Relaxed structures: Hf5SnN6

Biaxial strain was applied to Hf5SnN6 in the (010) plane. Positive strain is tensile. Indices refer to the conventional cell of the ordered crystal (C2/m). On the cubic axes of the simpler crystal in which Hf and Sn aren't told apart, (010) is of the type {110}. The atoms and the rest of the lattice relaxed, so that the only stress is the imposed one.

Hf5SnN6 (C2/m), -2.4% biaxial strain in the (010) plane, relaxed in PBEsol (Quantum ESPRESSO) (doubtful):
{"group": "C2/m", "cell": {"a": 5.495, "b": 9.846, "c": 5.499, "beta": 109.33}, "sites": [["Hf", "2a", 0, 0, 0], ["Hf", "4g", 0, 0.338, 0], ["Hf", "4h", 0, 0.1679, 0.5], ["N", "4i", 0.2401, 0, 0.7556], ["N", "8j", 0.2398, 0.173, 0.238], ["Sn", "2d", 0, 0.5, 0.5]]}

Hf5SnN6 (C2/m), -1.2% biaxial strain in the (010) plane, relaxed in PBEsol (Quantum ESPRESSO):
{"group": "C2/m", "cell": {"a": 5.562, "b": 9.758, "c": 5.566, "beta": 109.33}, "sites": [["Hf", "2a", 0, 0, 0], ["Hf", "4g", 0, 0.3384, 0], ["Hf", "4h", 0, 0.1671, 0.5], ["N", "4i", 0.237, 0, 0.7559], ["N", "8j", 0.2369, 0.1741, 0.2361], ["Sn", "2d", 0, 0.5, 0.5]]}

Hf5SnN6 (C2/m), +1.2% biaxial strain in the (010) plane, relaxed in PBEsol (Quantum ESPRESSO):
{"group": "C2/m", "cell": {"a": 5.698, "b": 9.591, "c": 5.701, "beta": 109.33}, "sites": [["Hf", "2a", 0, 0, 0], ["Hf", "4g", 0, 0.3386, 0], ["Hf", "4h", 0, 0.1663, 0.5], ["N", "4i", 0.2328, 0, 0.7559], ["N", "8j", 0.2326, 0.1747, 0.2333], ["Sn", "2d", 0, 0.5, 0.5]]}

Hf5SnN6 (C2/m), +2.4% biaxial strain in the (010) plane, relaxed in PBEsol (Quantum ESPRESSO):
{"group": "C2/m", "cell": {"a": 5.765, "b": 9.515, "c": 5.769, "beta": 109.33}, "sites": [["Hf", "2a", 0, 0, 0], ["Hf", "4g", 0, 0.3385, 0], ["Hf", "4h", 0, 0.1661, 0.5], ["N", "4i", 0.231, 0, 0.7557], ["N", "8j", 0.2307, 0.1747, 0.2321], ["Sn", "2d", 0, 0.5, 0.5]]}

Hf5SnN6 (C2/m), +2.4% biaxial strain in the (010) plane, other dimensions held, relaxed in PBEsol (Quantum ESPRESSO):
{"group": "C2/m", "cell": {"a": 5.765, "b": 9.671, "c": 5.769, "beta": 109.33}, "sites": [["Hf", "2a", 0, 0, 0], ["Hf", "4g", 0, 0.3382, 0], ["Hf", "4h", 0, 0.1656, 0.5], ["N", "4i", 0.2306, 0, 0.7563], ["N", "8j", 0.2305, 0.1755, 0.2319], ["Sn", "2d", 0, 0.5, 0.5]]}
